Trigonal Ta2Ru2CN3 from first principles

Ta2Ru2CN3 was built from Ta2Nb2CN3 (P3m1; itself made from NbN by substitution) by replacing Nb by Ru.

How was it computed?
PBE: plane-wave DFT (Quantum ESPRESSO), gave the structure
MACE-MPA-0: machine-learned potential, relaxed for itself

Computing times, on virtual CPUs of a shared server
Method | k-points | One run
PBE (Quantum ESPRESSO) | 14×14×3 | 1.7 min on 6 CPUs
SCAN (VASP) | 14×14×3 | not given
MACE-MPA-0 | n/a | under 1 s on 1 CPU
One run is the wall time to compute the 8-atom cell from scratch, at fixed geometry with those k-points, plus any analysis of its bands, orbitals and charges, which differs between methods.

A machine-learned potential finds that this structure, once disturbed, distorts and gains at least 228 meV per atom. The density of states is a broadened average over interpolated bands, and can be 20% or more from the value at the Fermi level itself. The formation energy's elemental references include diamond-cubic C.

What does the calculation predict?
Property | Method and value
Formation energy (eV/atom) | PBE gives 0.030, MACE-MPA-0 gives −0.210
Volume per atom (Å³) | PBE gives 11.60, MACE-MPA-0 gives 11.39
Density of states at E_F (states/eV per atom) | PBE gives 0.62

It has no band gap in PBE, and the states at the Fermi level are mainly Ru d and Ta d.

What is known of its stability?
At 0 K, MACE-MPA-0 finds it unstable, with imaginary vibration at the zone centre (down to 62i cm⁻¹). In PBE it is unstable against its elements.

Where are the atoms?
data_Ta2Ru2CN3
_symmetry_space_group_name_H-M 'P3m1'
_symmetry_Int_Tables_number 156
_cell_length_a 3.13
_cell_length_b 3.13
_cell_length_c 10.934
_cell_angle_alpha 90
_cell_angle_beta 90
_cell_angle_gamma 120
loop_
_atom_site_label
_atom_site_fract_x
_atom_site_fract_y
_atom_site_fract_z
C1 0 0 0.2359
N1 0 0 0.7422
N2 0 0 0.9736
N3 0 0 0.4715
Ru1 0.6667 0.3333 0.6682
Ru2 0.6667 0.3333 0.1628
Ta1 0.3333 0.6667 0.8738
Ta2 0.3333 0.6667 0.3721